Relaxed structures: ZnAl2O4

A uniaxial stress strained ZnAl2O4 along [001]. Positive strain is tensile. The atoms and the rest of the lattice relaxed, so that the only stress is the imposed one.

ZnAl2O4 (Fd-3m), -0.8% uniaxial strain along [001], relaxed in PBE (VASP):
{"group": "I4_1/amd", "origin": 2, "cell": {"a": 5.799, "c": 8.111}, "sites": [["Al", "8d", 0, 0, 0.5], ["O", "16h", 0, 0.0297, 0.2636], ["Zn", "4a", 0, 0.25, 0.875]]}

ZnAl2O4 (Fd-3m), -1.6% uniaxial strain along [001], relaxed in PBE (VASP):
{"group": "I4_1/amd", "origin": 2, "cell": {"a": 5.815, "c": 8.046}, "sites": [["Al", "8d", 0, 0, 0.5], ["O", "16h", 0, 0.0305, 0.2627], ["Zn", "4a", 0, 0.25, 0.875]]}

ZnAl2O4 (Fd-3m), -2.4% uniaxial strain along [001], relaxed in PBE (VASP):
{"group": "I4_1/amd", "origin": 2, "cell": {"a": 5.832, "c": 7.981}, "sites": [["Al", "8d", 0, 0, 0.5], ["O", "16h", 0, 0.0313, 0.2617], ["Zn", "4a", 0, 0.25, 0.875]]}

ZnAl2O4 (Fd-3m), -2.4% uniaxial strain along [001], other dimensions held, relaxed in PBE (VASP):
{"group": "I4_1/amd", "origin": 2, "cell": {"a": 5.782, "c": 7.981}, "sites": [["Al", "8d", 0, 0, 0.5], ["O", "16h", 0, 0.0304, 0.2622], ["Zn", "4a", 0, 0.25, 0.875]]}
